Relaxed structures: AgSnBi2Te4

In AgSnBi2Te4 at 2 GPa, every Sn atom was replaced by Ti, Zr or Pb. Each began in the structure of AgSnBi2Te4, and the atoms and the lattice relaxed at 2 GPa within its symmetry.

AgSnBi2Te4 (P2/m), at 2 GPa, relaxed in PBEsol (VASP):
{"group": "P2/m", "cell": {"a": 7.444, "b": 4.363, "c": 7.551, "beta": 109.52}, "sites": [["Ag", "1a", 0, 0, 0], ["Bi", "1f", 0, 0.5, 0.5], ["Bi", "1g", 0.5, 0, 0.5], ["Sn", "1e", 0.5, 0.5, 0], ["Te", "2m", 0.2458, 0, 0.7639], ["Te", "2n", 0.2362, 0.5, 0.2319]]}

AgTiBi2Te4 (P2/m), at 2 GPa, relaxed in PBEsol (VASP):
{"group": "P2/m", "cell": {"a": 6.836, "b": 3.671, "c": 8.449, "beta": 101.14}, "sites": [["Ag", "1a", 0, 0, 0], ["Bi", "1f", 0, 0.5, 0.5], ["Bi", "1g", 0.5, 0, 0.5], ["Te", "2m", 0.2807, 0, 0.7988], ["Te", "2n", 0.242, 0.5, 0.2143], ["Ti", "1e", 0.5, 0.5, 0]]}

AgZrBi2Te4 (P2/m), at 2 GPa, relaxed in PBEsol (VASP):
{"group": "P2/m", "cell": {"a": 7.374, "b": 3.714, "c": 8.145, "beta": 100.81}, "sites": [["Ag", "1a", 0, 0, 0], ["Bi", "1e", 0.5, 0.5, 0], ["Bi", "1g", 0.5, 0, 0.5], ["Te", "2m", 0.2111, 0, 0.725], ["Te", "2n", 0.2175, 0.5, 0.2263], ["Zr", "1f", 0, 0.5, 0.5]]}

AgPbBi2Te4 (P2/m), at 2 GPa, relaxed in PBEsol (VASP):
{"group": "P2/m", "cell": {"a": 7.44, "b": 4.556, "c": 7.48, "beta": 111.52}, "sites": [["Ag", "1a", 0, 0, 0], ["Bi", "1e", 0.5, 0.5, 0], ["Bi", "1g", 0.5, 0, 0.5], ["Pb", "1f", 0, 0.5, 0.5], ["Te", "2m", 0.2436, 0, 0.7605], ["Te", "2n", 0.2354, 0.5, 0.2328]]}
